Computed properties of Zr4Ag4Al3Ga (Imm2)

This crystal was built from ZrAgAl (P-6m2) by replacing 25% of the Al by Ga in an ordered pattern.

The geometry is from r2SCAN (500 eV cutoff) under symmetry constraints. Values from the hybrid HSE06, PBEsol and the machine-learned potential SevenNet-l3i5 follow a separate relaxation.

Computing times, on virtual CPUs of a shared AMD EPYC server
Method | k-points | One run
r2SCAN | 8×8×8 | 2.3 min on 2 CPUs
PBEsol | 8×8×8 | 2.5 min on 1 CPU
r2SCAN+SOC | 8×8×8 | 4.4 min on 6 CPUs
HSE06 | 8×8×8 | 2 min on 16 CPUs
SevenNet-l3i5 | n/a | under 1 s on 1 CPU
One run is the wall time to compute the 12-atom cell from scratch, at fixed geometry with those k-points, plus any analysis of its bands, orbitals and charges, which differs between methods.

HSE06 tends to make a metal's bands too wide and its moments too large, so a GGA is often nearer to measurement. The density of states is a broadened average over interpolated bands, and can be 20% or more from the value at the Fermi level itself.

data_Zr4Ag4Al3Ga
_symmetry_space_group_name_H-M 'Imm2'
_symmetry_Int_Tables_number 44
_cell_length_a 4.503
_cell_length_b 12.661
_cell_length_c 7.8
_cell_angle_alpha 90
_cell_angle_beta 90
_cell_angle_gamma 90
loop_
_atom_site_label
_atom_site_fract_x
_atom_site_fract_y
_atom_site_fract_z
Ga1 0 0 0.3348
Al1 0 0.2533 0.3334
Al2 0 0.5 0.3318
Zr1 0 0.3756 0.9961
Zr2 0 0.1252 0.0039
Ag1 0.5 0 0.1646
Ag2 0 0.2471 0.6667
Ag3 0 0 0.6685

Property | Method and value
Formation energy (eV/atom) | r2SCAN gives −0.339, HSE06 gives −0.335, PBEsol gives −0.353, SevenNet-l3i5 gives −0.341
Volume per atom (Å³) | r2SCAN gives 18.53, HSE06 gives 18.58, PBEsol gives 18.06, SevenNet-l3i5 gives 18.59
Bulk modulus (GPa) | SevenNet-l3i5 gives 106
Density of states within 0.4 eV of E_F (states/eV per atom) | r2SCAN gives 0.60, HSE06 gives 0.50, PBEsol gives 0.66

It has no band gap in r2SCAN, and the states at the Fermi level are mainly Zr d. It has none in HSE06 either.

At 0 K, r2SCAN finds no imaginary vibration at the zone centre, though PBEsol finds a vibration that is very soft or unstable.